Ni2CuAu5 (P2/m)

This crystal was derived from NiCu3 (R-3m; itself made from Cu by substitution) by replacing 83.3% of the Cu by Au in an ordered pattern.

LDA: plane-wave DFT, gave the structure
PET-OMat-S: machine-learned potential, relaxed for itself

Computing times, on virtual CPUs of a shared Intel Xeon (Granite Rapids) server
Method | k-points | One run
LDA | 15×9×5 | 3.2 min on 2 CPUs
PET-OMat-S | n/a | under 1 s on 1 CPU
One run is the wall time to compute the 8-atom cell from scratch, at fixed geometry with those k-points, plus any analysis of its bands, orbitals and charges, which differs between methods.

The density of states is a broadened average over interpolated bands, and can be 20% or more from the value at the Fermi level itself. The orbitals' densities at the program's own Fermi level add up to more than the LDA density of states. Two such values in three are over 10% too low, and some by half. The properties listed below are for a state with no moment on Ni. A review of the runs doubts the density of states, as the average over energy may be far from the value at the Fermi level itself, and can even change the other way.

Method | Formation energy (eV/atom) | Volume per atom (Å³) | Bulk modulus (GPa) | Density of states within 0.4 eV of E_F (states/eV per atom)
LDA | 0.090 | 14.43 | n/a | 0.67
PET-OMat-S | 0.076 | 15.55 | 147 | n/a

It has no band gap in LDA, and the states at the Fermi level are mainly Ni d.

At 0 K, PET-OMat-S finds no imaginary vibration in a supercell of 64 atoms. In LDA it is unstable against its elements.

The crystal is monoclinic (P2/m). Its primitive cell in extended XYZ format, in Å:
8
Lattice="2.8006 0 0 0 -4.7609 0.0373 0 1.6571 -8.6713" pbc="T T T"
Ni 0 0 0
Ni 1.4 -2.38 0.019
Au 0 0.057 -6.641
Au 1.4 -2.299 -6.558
Au 0 -3.161 -1.993
Au 1.4 -0.805 -2.076
Au 1.4 0.829 -4.336
Cu 0 -1.552 -4.317